Relaxed structures: CdHg3Te4

In CdHg3Te4, one Cd atom in 4 was replaced by Li or Ga. All runs used one cell of 32 atoms, in which the atoms and the lattice relaxed.

CdHg3Te4 (P-43m), relaxed in PBE (CP2K):
{"group": "P-43m", "cell": {"a": 6.679}, "sites": [["Cd", "1a", 0, 0, 0], ["Hg", "3c", 0, 0.5, 0.5], ["Te", "4e", 0.249, 0.249, 0.751]]}

Li substituting for Cd in CdHg3Te4 (P-43m), 1 in 4, relaxed in r2SCAN (VASP):
{"group": "I-43m", "cell": {"a": 13.082}, "sites": [["Cd", "6b", 0, 0, 0.5], ["Hg", "24g", 0.0046, 0.248, 0.752], ["Li", "2a", 0, 0, 0], ["Te", "8c", 0.1204, 0.1204, 0.8796], ["Te", "24g", 0.1248, 0.1248, 0.3741]]}

Li substituting for Cd in CdHg3Te4 (P-43m), 1 in 4, relaxed in PBEsol (VASP):
{"group": "I-43m", "cell": {"a": 12.964}, "sites": [["Cd", "6b", 0, 0, 0.5], ["Hg", "24g", 0.0038, 0.2481, 0.7519], ["Li", "2a", 0, 0, 0], ["Te", "8c", 0.1205, 0.1205, 0.8795], ["Te", "24g", 0.1249, 0.1249, 0.3743]]}

Li substituting for Cd in CdHg3Te4 (P-43m), 1 in 4, relaxed in PBE (CP2K):
{"group": "I-43m", "cell": {"a": 13.297}, "sites": [["Cd", "6b", 0, 0, 0.5], ["Hg", "24g", 0.0039, 0.248, 0.752], ["Li", "2a", 0, 0, 0], ["Te", "8c", 0.1204, 0.1204, 0.8796], ["Te", "24g", 0.1246, 0.1246, 0.3746]]}

Ga substituting for Cd in CdHg3Te4 (P-43m), 1 in 4, relaxed in r2SCAN (VASP):
{"group": "I-43m", "cell": {"a": 13.135}, "sites": [["Cd", "6b", 0, 0, 0.5], ["Ga", "2a", 0, 0, 0], ["Hg", "24g", 0.0036, 0.2485, 0.2485], ["Te", "8c", 0.1175, 0.1175, 0.8825], ["Te", "24g", 0.1228, 0.3741, 0.6259]]}

Ga substituting for Cd in CdHg3Te4 (P-43m), 1 in 4, relaxed in PBEsol (VASP):
{"group": "I-43m", "cell": {"a": 13.01}, "sites": [["Cd", "6b", 0, 0, 0.5], ["Ga", "2a", 0, 0, 0], ["Hg", "24g", 0.0031, 0.2485, 0.2485], ["Te", "8c", 0.1184, 0.1184, 0.8816], ["Te", "24g", 0.123, 0.3742, 0.6258]]}

Ga substituting for Cd in CdHg3Te4 (P-43m), 1 in 4, relaxed in PBE (CP2K):
{"group": "I-43m", "cell": {"a": 13.341}, "sites": [["Cd", "6b", 0, 0, 0.5], ["Ga", "2a", 0, 0, 0], ["Hg", "24g", 0.0038, 0.2484, 0.2484], ["Te", "8c", 0.1175, 0.1175, 0.8825], ["Te", "24g", 0.1224, 0.3744, 0.6256]]}
